Relaxed structures: In8PAs7

One point defect at a time was put into In8PAs7: P-on-As antisite (site 2 of 7); As vacancy (site 5 of 7). The perfect cell has 32 atoms. Its lattice was held, and the atoms relaxed.

In8PAs7 (Pm), relaxed in r2SCAN (VASP):
{"group": "Pm", "cell": {"a": 7.448, "b": 4.303, "c": 14.262, "beta": 100.06}, "sites": [["As", "1a", 0.2503, 0, 0.7497], ["As", "1a", 0.5018, 0, 0.5021], ["As", "1a", 0.7499, 0, 0.2498], ["As", "1a", 0.9979, 0, 0.9982], ["As", "1b", 0.2502, 0.5, 0.2504], ["As", "1b", 0.5011, 0.5, 0.9988], ["As", "1b", 0.9993, 0.5, 0.5013], ["In", "1a", 0.062, 0, 0.1866], ["In", "1a", 0.312, 0, 0.9373], ["In", "1a", 0.5695, 0, 0.6905], ["In", "1a", 0.8125, 0, 0.4375], ["In", "1b", 0.057, 0.5, 0.6895], ["In", "1b", 0.313, 0.5, 0.4391], ["In", "1b", 0.5626, 0.5, 0.1868], ["In", "1b", 0.8114, 0.5, 0.9328], ["P", "1b", 0.7495, 0.5, 0.7496]]}

In8PAs7 (Pm), relaxed in PBEsol (VASP):
{"group": "Pm", "cell": {"a": 7.426, "b": 4.29, "c": 14.229, "beta": 100.09}, "sites": [["As", "1a", 0.2505, 0, 0.7497], ["As", "1a", 0.502, 0, 0.5023], ["As", "1a", 0.7499, 0, 0.25], ["As", "1a", 0.9977, 0, 0.9981], ["As", "1b", 0.2502, 0.5, 0.2504], ["As", "1b", 0.5013, 0.5, 0.9988], ["As", "1b", 0.9996, 0.5, 0.5015], ["In", "1a", 0.0616, 0, 0.1865], ["In", "1a", 0.3118, 0, 0.9372], ["In", "1a", 0.5699, 0, 0.6907], ["In", "1a", 0.8126, 0, 0.4376], ["In", "1b", 0.0568, 0.5, 0.6897], ["In", "1b", 0.313, 0.5, 0.4391], ["In", "1b", 0.5624, 0.5, 0.1867], ["In", "1b", 0.8112, 0.5, 0.9323], ["P", "1b", 0.7494, 0.5, 0.7495]]}

A neutral P-on-As antisite (site 2 of 7) in In8PAs7 (Pm), 32-atom cell, relaxed in r2SCAN (VASP):
32
Lattice="-7.448 4.3033 0.0024 -7.448 -4.3033 0.0024 4.9608 0 14.0413" pbc="T T T"
In -3.722 -2.151 2.624
In -7.451 0 2.645
In -0.003 0 2.62
In -3.722 2.151 2.624
As -6.203 -2.159 3.533
As -9.94 0 3.527
As -2.484 0 3.512
As -6.203 2.159 3.533
In -6.185 -2.192 6.189
In -9.977 0 6.17
In -2.484 0 6.152
In -6.185 2.192 6.189
As -1.249 -2.155 7.038
P 2.489 0 7.048
As -1.249 2.155 7.038
As -4.964 0 7.051
In 2.522 0 9.634
In -1.291 -2.15 9.681
In -4.922 0 9.695
In -1.291 2.15 9.681
P -3.735 -2.16 10.514
As -7.449 0 10.528
As 0.008 0 10.516
P -3.735 2.16 10.514
In -3.726 -2.154 13.093
In -3.726 2.154 13.093
In -7.455 0 13.161
In -0.005 0 13.156
As -6.2 -2.151 14.027
As -2.499 0 14.024
As 4.95 0 14.014
As -6.2 2.151 14.027

A neutral P-on-As antisite (site 2 of 7) in In8PAs7 (Pm), 32-atom cell, relaxed in PBEsol (VASP):
32
Lattice="-7.4264 4.2903 0.0047 -7.4264 -4.2903 0.0047 4.9421 0 14.0059" pbc="T T T"
In -3.713 -2.146 2.618
In -7.431 0 2.641
In -0.005 0 2.612
In -3.713 2.146 2.618
As -6.186 -2.153 3.529
As -9.912 0 3.525
As -2.478 0 3.505
As -6.186 2.153 3.529
In -2.478 0 6.138
In -6.167 -2.188 6.18
In -9.953 0 6.161
In -6.167 2.188 6.18
As -1.246 -2.148 7.023
As -4.95 0 7.035
P 2.482 0 7.034
As -1.246 2.148 7.023
In 2.515 0 9.611
In -1.294 -2.142 9.659
In -4.907 0 9.674
In -1.294 2.142 9.659
P -3.728 -2.153 10.488
As -7.429 0 10.502
As 0.007 0 10.491
P -3.728 2.153 10.488
In -3.721 -2.147 13.055
In -7.44 0 13.129
In -0.012 0 13.124
In -3.721 2.147 13.055
As -6.186 -2.144 13.995
As -2.498 0 13.992
As 4.93 0 13.978
As -6.186 2.144 13.995

A neutral As vacancy (site 5 of 7) in In8PAs7 (Pm), 32-atom cell, relaxed in r2SCAN (VASP):
31
Lattice="-7.448 4.3033 0.0024 -7.448 -4.3033 0.0024 4.9608 0 14.0413" pbc="T T T"
In -3.722 -2.134 2.573
In -7.389 0 2.576
In 0.011 0 2.608
In -3.722 2.134 2.573
As -6.19 -2.161 3.532
As -9.915 0 3.464
As -2.475 0 3.504
As -6.19 2.161 3.532
In -2.519 0 6.143
In -6.203 -2.182 6.191
In -10.004 0 6.176
In -6.203 2.182 6.191
As -1.265 -2.14 7.058
As -4.987 0 7.063
As -1.265 2.14 7.058
As 2.43 0 7.243
In -1.397 -2.216 9.696
In -4.926 0 9.705
In -1.397 2.216 9.696
In 2.28 0 9.998
P -3.78 -2.145 10.588
As -7.458 0 10.573
P -3.78 2.145 10.588
In 0.191 0 12.586
In -3.67 -2.074 13.165
In -7.421 0 13.228
In -3.67 2.074 13.165
As -2.238 0 13.929
As 1.26 -2.098 13.952
As -9.938 0 14.015
As 1.26 2.098 13.952

A neutral As vacancy (site 5 of 7) in In8PAs7 (Pm), 32-atom cell, relaxed in PBEsol (VASP):
31
Lattice="-7.4264 4.2903 0.0047 -7.4264 -4.2903 0.0047 4.9421 0 14.0059" pbc="T T T"
In -3.709 -2.125 2.569
In -7.358 0 2.572
In 0.014 0 2.598
In -3.709 2.125 2.569
As -6.169 -2.157 3.528
As -9.88 0 3.453
As -2.463 0 3.498
As -6.169 2.157 3.528
In -2.525 0 6.13
In -6.182 -2.181 6.179
In -9.981 0 6.162
In -6.182 2.181 6.179
As -1.263 -2.132 7.032
As -4.982 0 7.047
As -1.263 2.132 7.032
As 2.423 0 7.242
In -1.427 -2.255 9.654
In -4.908 0 9.68
In -1.427 2.255 9.654
In 2.243 0 9.988
P -3.786 -2.141 10.572
As -7.431 0 10.563
P -3.786 2.141 10.572
In 0.207 0 12.531
In -3.657 -2.057 13.141
In -3.657 2.057 13.141
In -7.405 0 13.216
As 1.256 -2.087 13.918
As -2.202 0 13.892
As 1.256 2.087 13.918
As -9.919 0 13.981
